Relaxed structures: SrCaHf2O6

In SrCaHf2O6, every Sr atom was replaced by Mg, Zn, Cd or Ba. Each began in the structure of SrCaHf2O6, and the atoms and the lattice relaxed within its symmetry.

SrCaHf2O6 (Imm2), relaxed in MS0 (VASP):
{"group": "Imm2", "cell": {"a": 5.747, "b": 8.036, "c": 5.722}, "sites": [["Ca", "2a", 0, 0, 0.5211], ["Hf", "4d", 0, 0.2499, 0.001], ["O", "2a", 0, 0, 0.102], ["O", "2b", 0, 0.5, 0.9208], ["O", "8e", 0.2419, 0.2001, 0.7407], ["Sr", "2b", 0, 0.5, 0.4915]]}

CaMgHf2O6 (Imm2), relaxed in PBEsol (our DFT code):
{"group": "Imm2", "cell": {"a": 5.709, "b": 7.824, "c": 5.437}, "sites": [["Ca", "2b", 0, 0.5, 0.5257], ["Hf", "4d", 0, 0.2501, 0.998], ["Mg", "2a", 0, 0, 0.4526], ["O", "2a", 0, 0, 0.8368], ["O", "2b", 0, 0.5, 0.1189], ["O", "8e", 0.2351, 0.1743, 0.2675]]}

CaMgHf2O6 (Imm2), relaxed in MS0 (VASP):
{"group": "Imm2", "cell": {"a": 5.711, "b": 7.818, "c": 5.436}, "sites": [["Ca", "2b", 0, 0.5, 0.5239], ["Hf", "4d", 0, 0.2503, 0.9981], ["Mg", "2a", 0, 0, 0.4517], ["O", "2a", 0, 0, 0.8367], ["O", "2b", 0, 0.5, 0.1117], ["O", "8e", 0.233, 0.1765, 0.2699]]}

CaZnHf2O6 (Imm2), unstable to distortion according to a learned potential, relaxed in PBEsol (our DFT code):
{"group": "Imm2", "cell": {"a": 5.746, "b": 7.799, "c": 5.404}, "sites": [["Ca", "2b", 0, 0.5, 0.5265], ["Hf", "4d", 0, 0.2508, 0.9995], ["O", "2a", 0, 0, 0.8274], ["O", "2b", 0, 0.5, 0.1194], ["O", "8e", 0.2357, 0.1743, 0.2673], ["Zn", "2a", 0, 0, 0.4584]]}

CaZnHf2O6 (Imm2), unstable to distortion according to a learned potential, relaxed in MS0 (VASP):
{"group": "Imm2", "cell": {"a": 5.748, "b": 7.814, "c": 5.422}, "sites": [["Ca", "2b", 0, 0.5, 0.5251], ["Hf", "4d", 0, 0.2512, 0], ["O", "2a", 0, 0, 0.8319], ["O", "2b", 0, 0.5, 0.112], ["O", "8e", 0.235, 0.1774, 0.2681], ["Zn", "2a", 0, 0, 0.4589]]}

CaCdHf2O6 (Imm2), relaxed in PBEsol (our DFT code):
{"group": "Imm2", "cell": {"a": 5.742, "b": 7.916, "c": 5.557}, "sites": [["Ca", "2b", 0, 0.5, 0.5255], ["Cd", "2a", 0, 0, 0.4748], ["Hf", "4d", 0, 0.2517, 0.0009], ["O", "2a", 0, 0, 0.8674], ["O", "2b", 0, 0.5, 0.1181], ["O", "8e", 0.2479, 0.1825, 0.2531]]}

CaCdHf2O6 (Imm2), relaxed in MS0 (VASP):
{"group": "Imm2", "cell": {"a": 5.743, "b": 7.939, "c": 5.577}, "sites": [["Ca", "2b", 0, 0.5, 0.523], ["Cd", "2a", 0, 0, 0.4769], ["Hf", "4d", 0, 0.2518, 0.0007], ["O", "2a", 0, 0, 0.8739], ["O", "2b", 0, 0.5, 0.11], ["O", "8e", 0.2473, 0.1865, 0.2537]]}

BaCaHf2O6 (Imm2), relaxed in MS0 (VASP):
{"group": "Imm2", "cell": {"a": 5.815, "b": 8.123, "c": 5.777}, "sites": [["Ba", "2b", 0, 0.5, 0.4991], ["Ca", "2a", 0, 0, 0.522], ["Hf", "4d", 0, 0.2496, 0.0014], ["O", "2a", 0, 0, 0.0957], ["O", "2b", 0, 0.5, 0.9477], ["O", "8e", 0.2353, 0.2097, 0.7332]]}

BaCaHf2O6 (Imm2), held on the lattice of SrCaHf2O6, relaxed in r2SCAN (our DFT code):
{"group": "Imm2", "cell": {"a": 5.761, "b": 8.043, "c": 5.729}, "sites": [["Ba", "2b", 0, 0.5, 0.4983], ["Ca", "2a", 0, 0, 0.5227], ["Hf", "4d", 0, 0.249, 0.0015], ["O", "2a", 0, 0, 0.107], ["O", "2b", 0, 0.5, 0.9438], ["O", "8e", 0.2333, 0.2055, 0.7313]]}

BaCaHf2O6 (Imm2), held on the lattice of SrCaHf2O6, relaxed in PBEsol (our DFT code):
{"group": "Imm2", "cell": {"a": 5.742, "b": 8.01, "c": 5.706}, "sites": [["Ba", "2b", 0, 0.5, 0.4976], ["Ca", "2a", 0, 0, 0.5238], ["Hf", "4d", 0, 0.2488, 0.0015], ["O", "2a", 0, 0, 0.1105], ["O", "2b", 0, 0.5, 0.9405], ["O", "8e", 0.2331, 0.2036, 0.7311]]}

BaCaHf2O6 (Imm2), held on the lattice of SrCaHf2O6, relaxed in MS0 (VASP):
{"group": "Imm2", "cell": {"a": 5.747, "b": 8.036, "c": 5.722}, "sites": [["Ba", "2b", 0, 0.5, 0.4989], ["Ca", "2a", 0, 0, 0.5206], ["Hf", "4d", 0, 0.2492, 0.0015], ["O", "2a", 0, 0, 0.1008], ["O", "2b", 0, 0.5, 0.9454], ["O", "8e", 0.2347, 0.2079, 0.7329]]}
